Relaxed structures: In3GaN4

In In3GaN4, one N atom in 16 (site 2 of 4) was replaced by C or O. All runs used one cell of 32 atoms, in which the atoms and the lattice relaxed.

In3GaN4 (P3m1), relaxed in PBEsol (Quantum ESPRESSO):
{"group": "P3m1", "cell": {"a": 3.442, "c": 11.22}, "sites": [["Ga", "1a", 0, 0, 0.7531], ["In", "1a", 0, 0, 0.2507], ["In", "1b", "1/3", "2/3", 0.51], ["In", "1b", "1/3", "2/3", 0.9915], ["N", "1a", 0, 0, 0.4421], ["N", "1a", 0, 0, 0.9253], ["N", "1b", "1/3", "2/3", 0.183], ["N", "1b", "1/3", "2/3", 0.7036]]}

C substituting for N (site 2 of 4) in In3GaN4 (P3m1), 1 in 16, relaxed in PBEsol (Quantum ESPRESSO):
{"group": "P3m1", "cell": {"a": 6.876, "c": 11.288}, "sites": [["C", "1a", 0, 0, 0.5609], ["Ga", "1a", 0, 0, 0.2467], ["Ga", "3d", 0.5003, 0.0006, 0.246], ["In", "1a", 0, 0, 0.7506], ["In", "1c", "2/3", "1/3", 0.0064], ["In", "1c", "2/3", "1/3", 0.4904], ["In", "3d", 0.0016, 0.5008, 0.7492], ["In", "3d", 0.1662, 0.3324, 0.4874], ["In", "3d", 0.167, 0.3339, 0.0096], ["N", "1a", 0, 0, 0.0755], ["N", "1c", "2/3", "1/3", 0.2976], ["N", "1c", "2/3", "1/3", 0.8154], ["N", "3d", 0.0013, 0.5007, 0.558], ["N", "3d", 0.1674, 0.3349, 0.8198], ["N", "3d", 0.1677, 0.3354, 0.2949], ["N", "3d", 0.5009, 0.0017, 0.075]]}

O substituting for N (site 2 of 4) in In3GaN4 (P3m1), 1 in 16, relaxed in PBEsol (Quantum ESPRESSO):
{"group": "P3m1", "cell": {"a": 6.894, "c": 11.262}, "sites": [["Ga", "1a", 0, 0, 0.2461], ["Ga", "3d", 0.5007, 0.0015, 0.246], ["In", "1a", 0, 0, 0.7567], ["In", "1c", "2/3", "1/3", 0.0083], ["In", "1c", "2/3", "1/3", 0.4883], ["In", "3d", 0.167, 0.334, 0.0089], ["In", "3d", 0.1698, 0.3396, 0.488], ["In", "3d", 0.5005, 0.0009, 0.7497], ["N", "1a", 0, 0, 0.0745], ["N", "1c", "2/3", "1/3", 0.2957], ["N", "1c", "2/3", "1/3", 0.8173], ["N", "3d", 0.1662, 0.3325, 0.2964], ["N", "3d", 0.1674, 0.3348, 0.8169], ["N", "3d", 0.5001, 0.0002, 0.0748], ["N", "3d", 0.5005, 0.0011, 0.5582], ["O", "1a", 0, 0, 0.5596]]}
